Relaxed structures: Pd6CuAl2

Films of Pd6CuAl2 with (100) faces were cut to different thicknesses. Each has the bulk's composition, and bare surfaces. Indices refer to the conventional cell of the ordered crystal (Fmmm). On the tetragonal axes of the simpler crystal in which Al and Cu aren't told apart, (100) is of the type {110}. The in-plane lattice was held at the bulk's, and all atoms relaxed.

Pd6CuAl2 (Fmmm), relaxed in r2SCAN+D3(BJ)-ATM:
{"group": "Fmmm", "cell": {"a": 4.061, "b": 10.194, "c": 12.16}, "sites": [["Al", "8i", 0, 0, 0.3403], ["Cu", "4a", 0, 0, 0], ["Pd", "8h", 0, 0.1567, 0.5], ["Pd", "16m", 0, 0.1509, 0.1692]]}

The (100) surface of Pd6CuAl2 (Fmmm), 4.0 Å film, relaxed in r2SCAN:
18
Lattice="7.9574 -0.0585 0 -1.3281 7.846 0 0 0 15.0105" pbc="T T F"
Cu 3.315 3.894 6.412
Pd 1.003 1.179 6.547
Al 6.458 1.218 6.534
Pd 3.912 1.385 6.522
Pd 5.887 3.704 6.522
Pd 0.743 4.083 6.522
Pd 2.717 6.403 6.522
Al 0.171 6.57 6.534
Pd 5.626 6.609 6.547
Pd 5.385 0.131 8.489
Pd 7.36 2.45 8.489
Al 4.814 2.617 8.476
Pd 2.311 2.715 8.463
Pd 4.318 5.073 8.463
Al 1.815 5.17 8.476
Pd -0.73 5.337 8.489
Pd 1.244 7.657 8.489
Cu 0 0 8.598

The (100) surface of Pd6CuAl2 (Fmmm), 4.0 Å film, relaxed in PBEsol:
18
Lattice="7.9165 -0.0388 0 -1.3021 7.8087 0 0 0 15.0105" pbc="T T F"
Cu 3.307 3.885 6.434
Al 6.43 1.226 6.507
Pd 3.883 1.385 6.546
Pd 5.867 3.716 6.546
Pd 0.748 4.054 6.546
Pd 2.732 6.385 6.546
Al 0.184 6.544 6.507
Pd 1.016 1.194 6.55
Pd 5.598 6.576 6.55
Pd 5.357 0.13 8.465
Pd 7.341 2.461 8.465
Al 4.793 2.62 8.504
Pd 2.291 2.691 8.46
Pd 4.323 5.079 8.46
Al 1.821 5.15 8.504
Pd -0.726 5.309 8.465
Pd 1.258 7.64 8.465
Cu 0 0 8.576

The (100) surface of Pd6CuAl2 (Fmmm), 6.0 Å film, relaxed in r2SCAN:
27
Lattice="7.9574 -0.0585 0 -1.3281 7.846 0 0 0 17.021" pbc="T T F"
Cu 3.315 3.894 6.437
Pd 1.042 1.224 6.509
Al 6.502 1.18 6.526
Pd 3.981 1.39 6.522
Pd 5.893 3.636 6.522
Pd 0.736 4.151 6.522
Pd 2.649 6.398 6.522
Al 0.127 6.607 6.526
Pd 5.587 6.564 6.509
Cu 0 0 8.511
Pd 5.371 0.026 8.511
Pd 7.461 2.481 8.511
Al 4.827 2.607 8.511
Pd 2.312 2.716 8.511
Pd 4.317 5.071 8.511
Al 1.803 5.181 8.511
Pd -0.832 5.306 8.511
Pd 1.258 7.762 8.511
Pd 1.042 1.224 10.512
Al 6.502 1.18 10.495
Pd 3.981 1.39 10.499
Pd 5.893 3.636 10.499
Pd 0.736 4.151 10.499
Pd 2.649 6.398 10.499
Al 0.127 6.607 10.495
Pd 5.587 6.564 10.512
Cu 3.315 3.894 10.584

The (100) surface of Pd6CuAl2 (Fmmm), 6.0 Å film, relaxed in PBEsol:
27
Lattice="7.9165 -0.0388 0 -1.3021 7.8087 0 0 0 17.021" pbc="T T F"
Cu 3.307 3.885 6.442
Pd 1.06 1.245 6.536
Al 6.477 1.187 6.517
Pd 3.949 1.386 6.545
Pd 5.876 3.651 6.545
Pd 0.738 4.119 6.545
Pd 2.666 6.384 6.545
Pd 5.555 6.525 6.536
Al 0.138 6.583 6.517
Cu 0 0 8.511
Pd 5.344 0.031 8.511
Pd 7.436 2.49 8.511
Al 4.812 2.604 8.511
Pd 2.307 2.71 8.511
Pd 4.307 5.06 8.511
Al 1.803 5.166 8.511
Pd -0.822 5.28 8.511
Pd 1.271 7.738 8.511
Pd 1.06 1.245 10.485
Al 6.477 1.187 10.504
Pd 3.949 1.386 10.476
Pd 5.876 3.651 10.476
Pd 0.738 4.119 10.476
Pd 2.666 6.384 10.476
Pd 5.555 6.525 10.485
Al 0.138 6.583 10.504
Cu 3.307 3.885 10.579

The (100) surface of Pd6CuAl2 (Fmmm), 8.0 Å film, relaxed in r2SCAN:
36
Lattice="7.9574 -0.0585 0 -1.3281 7.846 0 0 0 19.0316" pbc="T T F"
Cu 3.315 3.894 6.447
Pd 1.016 1.193 6.494
Al 6.474 1.204 6.492
Pd 3.941 1.382 6.522
Pd 5.894 3.677 6.522
Pd 0.735 4.111 6.522
Pd 2.689 6.405 6.522
Al 0.155 6.583 6.492
Pd 5.613 6.594 6.494
Cu 0 0 8.519
Pd 5.392 0.091 8.512
Pd 7.4 2.45 8.512
Al 4.796 2.633 8.483
Pd 2.275 2.673 8.473
Pd 4.354 5.115 8.473
Al 1.833 5.155 8.483
Pd -0.771 5.337 8.512
Pd 1.237 7.696 8.512
Al 6.476 1.202 10.549
Pd 3.872 1.385 10.52
Pd 5.88 3.744 10.52
Cu 3.315 3.894 10.513
Pd 0.749 4.043 10.52
Pd 2.757 6.403 10.52
Al 0.153 6.585 10.549
Pd 1.04 1.221 10.559
Pd 5.59 6.566 10.559
Pd 5.378 0.158 12.51
Pd 7.331 2.453 12.51
Al 4.798 2.631 12.54
Pd 2.299 2.7 12.538
Pd 4.331 5.087 12.538
Al 1.831 5.156 12.54
Pd -0.702 5.334 12.51
Pd 1.251 7.629 12.51
Cu 0 0 12.585

The (100) surface of Pd6CuAl2 (Fmmm), 8.0 Å film, relaxed in PBEsol:
36
Lattice="7.9165 -0.0388 0 -1.3021 7.8087 0 0 0 19.0316" pbc="T T F"
Pd 1.026 1.205 6.523
Al 6.443 1.215 6.487
Cu 3.307 3.885 6.469
Al 0.171 6.555 6.487
Pd 5.589 6.565 6.523
Pd 3.907 1.38 6.552
Pd 5.876 3.693 6.552
Pd 0.739 4.077 6.552
Pd 2.708 6.39 6.552
Cu 0 0 8.522
Pd 5.359 0.095 8.515
Pd 7.376 2.464 8.515
Al 4.776 2.635 8.497
Pd 2.263 2.659 8.486
Al 1.839 5.135 8.497
Pd 4.351 5.111 8.486
Pd -0.761 5.305 8.515
Pd 1.255 7.675 8.515
Pd 1.044 1.226 10.546
Al 6.448 1.211 10.534
Pd 3.848 1.382 10.517
Pd 5.865 3.751 10.517
Cu 3.307 3.885 10.509
Pd 0.75 4.019 10.517
Pd 2.766 6.388 10.517
Pd 5.57 6.544 10.546
Al 0.166 6.559 10.534
Pd 5.348 0.153 12.48
Pd 7.317 2.466 12.48
Al 4.78 2.631 12.545
Pd 2.281 2.68 12.509
Al 1.834 5.139 12.545
Pd 4.333 5.09 12.509
Pd -0.703 5.304 12.48
Pd 1.266 7.617 12.48
Cu 0 0 12.562

The (100) surface of Pd6CuAl2 (Fmmm), 8.0 Å film, relaxed in r2SCAN+D3(BJ)-ATM:
36
Lattice="7.9335 -0.0601 0 -1.3258 7.8222 0 0 0 19.0316" pbc="T T F"
Pd 1.017 1.194 6.498
Al 6.455 1.199 6.495
Pd 3.926 1.376 6.527
Pd 5.876 3.667 6.527
Cu 3.304 3.881 6.452
Pd 0.732 4.095 6.527
Pd 2.682 6.386 6.527
Al 0.153 6.563 6.495
Pd 5.591 6.568 6.498
Cu 0 0 8.518
Pd 5.375 0.088 8.515
Pd 7.379 2.442 8.515
Al 4.783 2.622 8.486
Pd 2.268 2.664 8.478
Al 1.825 5.14 8.486
Pd 4.34 5.098 8.478
Pd -0.771 5.32 8.515
Pd 1.233 7.674 8.515
Al 6.455 1.199 10.546
Pd 3.859 1.379 10.517
Pd 5.862 3.733 10.517
Cu 3.304 3.881 10.514
Pd 0.745 4.029 10.517
Pd 2.749 6.383 10.517
Al 0.153 6.563 10.546
Pd 1.036 1.217 10.553
Pd 5.572 6.545 10.553
Pd 5.361 0.154 12.505
Pd 7.312 2.445 12.505
Al 4.783 2.622 12.536
Pd 2.287 2.687 12.534
Al 1.825 5.14 12.536
Pd 4.32 5.075 12.534
Pd -0.704 5.317 12.505
Pd 1.246 7.608 12.505
Cu 0 0 12.58
